TaSn2SSe5 (Cm)

The starting structure is that of SnSe2 (P-3m1), with 1/3 of the Sn replaced by Ta and 1/6 of the Se replaced by S in one ordered arrangement.

Structure relaxed by r2SCAN+D3(BJ) in our DFT code. Relaxed separately: rVV10 (our DFT code).

Computing times, on virtual CPUs of a shared AMD EPYC server
Method | k-points | One run
r2SCAN+D3(BJ) (our DFT code) | 9×9×4 | 3.5 min on 1 CPU
r2SCAN+D3(BJ) (GPAW) | 9×9×4 | not given
rVV10 (our DFT code) | 9×9×4 | 2.6 min on 1 CPU
r2SCAN+D3(BJ)-ATM (our DFT code) | 9×9×4 | 2.3 min on 1 CPU
HSE12 (our DFT code) | 9×9×4 | 1.9 min on 12 CPUs
HSE06+D3(BJ) (our DFT code) | 9×9×4 | 1.9 min on 12 CPUs
One run is the wall time to compute the 9-atom cell from scratch, at fixed geometry with those k-points, plus any analysis of its bands, orbitals and charges, which differs between methods.

The formation energy's elemental references include the S8 molecule. The density of states is a broadened average over interpolated bands, and can be 20% or more from the value at the Fermi level itself.

Monoclinic, Cm (No. 8), with a = 13.859 Å, b = 3.690 Å, c = 9.163 Å, β = 104.4°
S 2a (0.1527, 0, 0.525)
Se 2a (0.7967, 0, 0.858), 2a (0.2014, 0, 0.130), 2a (0.4734, 0, 0.201), 2a (0.8659, 0, 0.494), 2a (0.5142, 0, 0.791)
Sn 2a (0.0021, 0, 0.002), 2a (0.6745, 0, 0.327)
Ta 2a (0.3192, 0, 0.672)

Method | Formation energy (eV/atom) | Volume per atom (Å³) | Density of states at E_F (states/eV per atom)
r2SCAN+D3(BJ) | −0.606 | 25.22 | 0.19
rVV10 | −0.477 | 26.21 | 0.24

It has no band gap in r2SCAN+D3(BJ). It has none in HSE12 or HSE06+D3(BJ) either.